Relaxed structures: Al2Si4O11

In Al2Si4O11, every Al atom was replaced by Sc, Ga or In. Each began in the structure of Al2Si4O11, and the atoms and the lattice relaxed within its symmetry.

Al2Si4O11 (P-1), relaxed in HSE06+D3 (VASP):
{"group": "P-1", "cell": {"a": 5.188, "b": 5.19, "c": 9.564, "alpha": 85.53, "beta": 79.24, "gamma": 61.39}, "sites": [["Al", "2i", 0.1875, 0.1871, 0.9999], ["O", "1a", 0, 0, 0], ["O", "2i", 0.0658, 0.2837, 0.3606], ["O", "2i", 0.1156, 0.4903, 0.8775], ["O", "2i", 0.4043, 0.1869, 0.6395], ["O", "2i", 0.4483, 0.6574, 0.6826], ["O", "2i", 0.4494, 0.0745, 0.1229], ["Si", "2i", 0.2295, 0.5142, 0.7084], ["Si", "2i", 0.4159, 0.1326, 0.2925]]}

Al2Si4O11 (P-1), relaxed in rev-vdW-DF2 (VASP):
{"group": "P-1", "cell": {"a": 5.221, "b": 5.226, "c": 9.462, "alpha": 85.61, "beta": 79.13, "gamma": 61.38}, "sites": [["Al", "2i", 0.1877, 0.1871, 0.9998], ["O", "1a", 0, 0, 0], ["O", "2i", 0.0599, 0.2785, 0.3679], ["O", "2i", 0.1165, 0.4901, 0.8754], ["O", "2i", 0.4002, 0.1828, 0.6327], ["O", "2i", 0.4487, 0.0751, 0.1252], ["O", "2i", 0.4636, 0.6433, 0.6761], ["Si", "2i", 0.2337, 0.5115, 0.7029], ["Si", "2i", 0.4117, 0.1359, 0.2984]]}

Sc2Si4O11 (P-1), unstable to distortion according to a learned potential, relaxed in HSE06+D3 (VASP):
{"group": "P-1", "cell": {"a": 5.288, "b": 5.289, "c": 10.005, "alpha": 88.0, "beta": 81.43, "gamma": 63.31}, "sites": [["O", "1a", 0, 0, 0], ["O", "2i", 0.1042, 0.3029, 0.3632], ["O", "2i", 0.1087, 0.4987, 0.8582], ["O", "2i", 0.3894, 0.6909, 0.6693], ["O", "2i", 0.3922, 0.1931, 0.6363], ["O", "2i", 0.4648, 0.0735, 0.1421], ["Sc", "2i", 0.2009, 0.2007, 0.0001], ["Si", "2i", 0.1981, 0.52, 0.6969], ["Si", "2i", 0.4457, 0.1246, 0.3037]]}

Sc2Si4O11 (P-1), unstable to distortion according to a learned potential, relaxed in rev-vdW-DF2 (VASP):
{"group": "P-1", "cell": {"a": 5.325, "b": 5.328, "c": 9.929, "alpha": 87.93, "beta": 81.06, "gamma": 63.25}, "sites": [["O", "1a", 0, 0, 0], ["O", "2i", 0.0979, 0.3014, 0.3697], ["O", "2i", 0.109, 0.498, 0.8566], ["O", "2i", 0.3957, 0.1919, 0.6297], ["O", "2i", 0.397, 0.6872, 0.6649], ["O", "2i", 0.4625, 0.0719, 0.144], ["Sc", "2i", 0.2011, 0.2007, 0.0001], ["Si", "2i", 0.2023, 0.5193, 0.6926], ["Si", "2i", 0.441, 0.1251, 0.3084]]}

Ga2Si4O11 (P-1), unstable to distortion according to a learned potential, relaxed in rev-vdW-DF2 (VASP):
{"group": "P-1", "cell": {"a": 5.308, "b": 5.313, "c": 9.563, "alpha": 86.19, "beta": 80.57, "gamma": 61.38}, "sites": [["Ga", "2i", 0.1895, 0.189, 0.9998], ["O", "1a", 0, 0, 0], ["O", "2i", 0.0757, 0.2991, 0.3651], ["O", "2i", 0.1304, 0.4898, 0.872], ["O", "2i", 0.404, 0.1811, 0.635], ["O", "2i", 0.4328, 0.6618, 0.6686], ["O", "2i", 0.4532, 0.0931, 0.1286], ["Si", "2i", 0.2268, 0.5089, 0.7008], ["Si", "2i", 0.4223, 0.1415, 0.3003]]}

In2Si4O11 (P-1), unstable to distortion according to a learned potential, relaxed in rev-vdW-DF2 (VASP):
{"group": "P-1", "cell": {"a": 5.405, "b": 5.411, "c": 9.943, "alpha": 87.82, "beta": 82.77, "gamma": 62.13}, "sites": [["In", "2i", 0.2037, 0.2037, 0.0004], ["O", "1a", 0, 0, 0], ["O", "2i", 0.1036, 0.3145, 0.3661], ["O", "2i", 0.1416, 0.501, 0.8554], ["O", "2i", 0.3916, 0.1809, 0.633], ["O", "2i", 0.3962, 0.6764, 0.6517], ["O", "2i", 0.4719, 0.1091, 0.1453], ["Si", "2i", 0.2084, 0.5104, 0.6902], ["Si", "2i", 0.4452, 0.1433, 0.3107]]}

Ga2Si4O11 (P-1), held on the lattice of Al2Si4O11, relaxed in HSE06+D3 (VASP):
{"group": "P-1", "cell": {"a": 5.188, "b": 5.189, "c": 9.569, "alpha": 85.5, "beta": 79.18, "gamma": 61.39}, "sites": [["Ga", "2i", 0.191, 0.1903, 0.9998], ["O", "1a", 0, 0, 0], ["O", "2i", 0.0543, 0.2882, 0.3666], ["O", "2i", 0.1348, 0.4894, 0.8705], ["O", "2i", 0.41, 0.1775, 0.6343], ["O", "2i", 0.4456, 0.0919, 0.13], ["O", "2i", 0.4671, 0.6426, 0.6701], ["Si", "2i", 0.2423, 0.5065, 0.7007], ["Si", "2i", 0.4052, 0.1433, 0.3003]]}

Ga2Si4O11 (P-1), held on the lattice of Al2Si4O11, relaxed in rev-vdW-DF2 (VASP):
{"group": "P-1", "cell": {"a": 5.221, "b": 5.226, "c": 9.463, "alpha": 85.61, "beta": 79.13, "gamma": 61.38}, "sites": [["Ga", "2i", 0.1915, 0.1906, 0.9996], ["O", "1a", 0, 0, 0], ["O", "2i", 0.0498, 0.2824, 0.3736], ["O", "2i", 0.1362, 0.4905, 0.8686], ["O", "2i", 0.4032, 0.1735, 0.6284], ["O", "2i", 0.4461, 0.0937, 0.1323], ["O", "2i", 0.4824, 0.6276, 0.6627], ["Si", "2i", 0.2456, 0.504, 0.6952], ["Si", "2i", 0.4021, 0.147, 0.3062]]}

Ga2Si4O11 (P-1), held on the lattice of Al2Si4O11, relaxed in r2SCAN+D3(BJ) (VASP):
{"group": "P-1", "cell": {"a": 5.182, "b": 5.189, "c": 9.354, "alpha": 85.83, "beta": 79.19, "gamma": 61.37}, "sites": [["Ga", "2i", 0.1923, 0.191, 0.9993], ["O", "1a", 0, 0, 0], ["O", "2i", 0.0496, 0.2831, 0.3745], ["O", "2i", 0.1359, 0.4908, 0.8678], ["O", "2i", 0.4035, 0.1728, 0.6274], ["O", "2i", 0.4462, 0.0933, 0.1332], ["O", "2i", 0.4823, 0.627, 0.662], ["Si", "2i", 0.2458, 0.5038, 0.694], ["Si", "2i", 0.402, 0.1475, 0.3077]]}
